Relaxed structures: GeSi3

In GeSi3, every Si atom was replaced by Sn or Pb. Each began in the structure of GeSi3, and the atoms and the lattice relaxed within its symmetry.

GeSi3 (P2/m), relaxed in LDA (our DFT code):
{"group": "P2/m", "cell": {"a": 6.669, "b": 3.857, "c": 6.671, "beta": 109.42}, "sites": [["Ge", "2n", 0.1918, 0.5, 0.064], ["Si", "2m", 0.1877, 0, 0.5623], ["Si", "2m", 0.315, 0, 0.9348], ["Si", "2n", 0.3139, 0.5, 0.4414]]}

GeSi3 (P2/m), relaxed in optB88-vdW (VASP):
{"group": "P2/m", "cell": {"a": 6.782, "b": 3.922, "c": 6.788, "beta": 109.45}, "sites": [["Ge", "2n", 0.1929, 0.5, 0.0645], ["Si", "2m", 0.1878, 0, 0.5624], ["Si", "2m", 0.316, 0, 0.9338], ["Si", "2n", 0.3145, 0.5, 0.4429]]}

GeSn3 (P2/m), relaxed in LDA (our DFT code):
{"group": "P2/m", "cell": {"a": 7.678, "b": 4.431, "c": 7.706, "beta": 109.62}, "sites": [["Ge", "2n", 0.1741, 0.5, 0.0563], ["Sn", "2m", 0.189, 0, 0.5644], ["Sn", "2m", 0.3042, 0, 0.9465], ["Sn", "2n", 0.3076, 0.5, 0.4219]]}

GeSn3 (P2/m), relaxed in optB88-vdW (VASP):
{"group": "P2/m", "cell": {"a": 7.885, "b": 4.549, "c": 7.914, "beta": 109.6}, "sites": [["Ge", "2n", 0.1749, 0.5, 0.0568], ["Sn", "2m", 0.1887, 0, 0.5642], ["Sn", "2m", 0.3046, 0, 0.9458], ["Sn", "2n", 0.3078, 0.5, 0.4229]]}

GePb3 (P2/m), relaxed in optB88-vdW (VASP):
{"group": "P2/m", "cell": {"a": 6.84, "b": 5.022, "c": 7.023, "beta": 102.7}, "sites": [["Ge", "2n", 0.0384, 0.5, 0.1959], ["Pb", "2m", 0.2279, 0, 0.4441], ["Pb", "2m", 0.2382, 0, 0.95], ["Pb", "2n", 0.4897, 0.5, 0.7439]]}

GePb3 (P2/m), relaxed in r2SCAN (our DFT code):
{"group": "P2/m", "cell": {"a": 6.997, "b": 4.862, "c": 7.186, "beta": 106.78}, "sites": [["Ge", "2n", 0.0688, 0.5, 0.1862], ["Pb", "2m", 0.219, 0, 0.441], ["Pb", "2m", 0.2394, 0, 0.9311], ["Pb", "2n", 0.4913, 0.5, 0.7482]]}
